Computed properties of Nb3Mo2Ru5 (P4/mmm)

The starting structure is that of NbRu (P4/mmm), with 2/5 of the Nb replaced by Mo in one ordered arrangement.

Method
Structure relaxed by r2SCAN in our DFT code. Relaxed separately: the hybrid HSE06 (our DFT code), PBEsol (our DFT code) and the machine-learned potential MACE-MPA-0.

Computing times, on virtual CPUs of a shared AMD EPYC server
Method | k-points | One run
r2SCAN (our DFT code) | 12×12×2 | 54 s on 1 CPU
r2SCAN (VASP) | 12×12×2 | not given
PBEsol (our DFT code) | 12×12×2 | 45 s on 1 CPU
r2SCAN+rVV10 (our DFT code) | 12×12×2 | 41 s on 1 CPU
HSE06 (our DFT code) | 11×11×2 | 32 s on 8 CPUs
HSE12s (our DFT code) | 11×11×2 | 35 s on 8 CPUs
MACE-MPA-0 | n/a | under 1 s on 1 CPU
One run is the wall time to compute the 10-atom cell from scratch, at fixed geometry with those k-points, plus any analysis of its bands, orbitals and charges, which differs between methods.

A machine-learned potential finds that this structure, once disturbed, distorts and gains at least 48 meV per atom. HSE06 tends to make a metal's bands too wide and its moments too large, so a GGA is often nearer to measurement. The density of states is a broadened average over interpolated bands, and can be 20% or more from the value at the Fermi level itself.

Properties
Property | r2SCAN | HSE06 | PBEsol | MACE-MPA-0
Formation energy (eV/atom) | −0.046 | −0.092 | −0.022 | −0.052
Volume per atom (Å³) | 15.36 | 15.22 | 15.03 | 15.63
Bulk modulus (GPa) | n/a | n/a | 257 | 206
Density of states at E_F (states/eV per atom) | 1.05 | 0.72 | 1.13 | n/a
Highest phonon at Γ (cm⁻¹) | n/a | n/a | 215 | 197

It has no band gap in r2SCAN, and the states at the Fermi level are mainly Ru d, Nb d and Mo d. It has none in HSE06 or HSE12s either.

Stability
At 0 K, PBEsol finds no imaginary vibration at the zone centre, though MACE-MPA-0 finds it unstable, with imaginary vibration in a supercell of 40 atoms (down to 83i cm⁻¹).

Structure
The crystal is tetragonal (P4/mmm). Its primitive cell in extended XYZ format, in Å:
10
Lattice="2.9337 0 0 0 2.9337 0 0 0 17.8493" pbc="T T T"
Nb 0 0 12.482
Nb 0 0 5.368
Nb 0 0 8.925
Mo 0 0 16.069
Mo 0 0 1.78
Ru 1.467 1.467 14.406
Ru 1.467 1.467 0
Ru 1.467 1.467 3.443
Ru 1.467 1.467 7.255
Ru 1.467 1.467 10.595